Tetragonal Rh5Cd from first principles

This crystal was built from Rh5Zn (P4/mmm) by replacing Zn by Cd.

The geometry is from r2SCAN (our DFT code, 500 eV cutoff) under symmetry constraints. Values from the hybrid HSE06 (our DFT code), PBEsol (our DFT code) and the machine-learned potential PET-OMAD-S follow a separate relaxation.

Computing times, on virtual CPUs of a shared Intel Xeon server
Method | k-points | One run
r2SCAN (our DFT code) | 13×13×3 | 2.4 min on 1 CPU
PBEsol (our DFT code) | 13×13×3 | 85 s on 1 CPU
TASK (VASP) | 13×13×3 | not given
r2SCAN+rVV10 (our DFT code) | 13×13×3 | 79 s on 1 CPU
HSE06 (our DFT code) | 11×11×3 | 3.8 min on 6 CPUs
HSEsol (our DFT code) | 11×11×3 | 2.7 min on 6 CPUs
PET-OMAD-S | n/a | under 1 s on 1 CPU
One run is the wall time to compute the 6-atom cell from scratch, at fixed geometry with those k-points, plus any analysis of its bands, orbitals and charges, which differs between methods.

HSE06 tends to make a metal's bands too wide and its moments too large, so a GGA is often nearer to measurement. The density of states is a broadened average over interpolated bands, and can be 20% or more from the value at the Fermi level itself. The k-mesh alone can make changes of about 3% in the density of states, so its trend here is hardly resolved.

data_Rh5Cd
_symmetry_space_group_name_H-M 'P4/mmm'
_symmetry_Int_Tables_number 123
_cell_length_a 2.737
_cell_length_b 2.737
_cell_length_c 11.65
_cell_angle_alpha 90
_cell_angle_beta 90
_cell_angle_gamma 90
loop_
_atom_site_label
_atom_site_fract_x
_atom_site_fract_y
_atom_site_fract_z
Cd1 0.5 0.5 0.5
Rh1 0 0 0
Rh2 0 0 0.3172
Rh3 0.5 0.5 0.162

Property | r2SCAN | HSE06 | PBEsol | PET-OMAD-S
Formation energy (eV/atom) | 0.007 | 0.001 | 0.018 | 0.009
Volume per atom (Å³) | 14.54 | 14.39 | 14.29 | 14.26
Bulk modulus (GPa) | n/a | 227 | 236 | 236
Density of states at E_F (states/eV per atom) | 1.26 | 0.85 | 1.28 | n/a
Shear modulus (GPa) | n/a | 112 | 117 | 120
Debye temperature from elasticity (K) | n/a | 415 | 425 | 429
Highest phonon at Γ (cm⁻¹) | 232 | 239 | 240 | 237

It has no band gap in r2SCAN, and the states at the Fermi level are mainly Rh d. It has none in HSE06 or HSEsol either.

At 0 K, r2SCAN finds no imaginary vibration at the zone centre.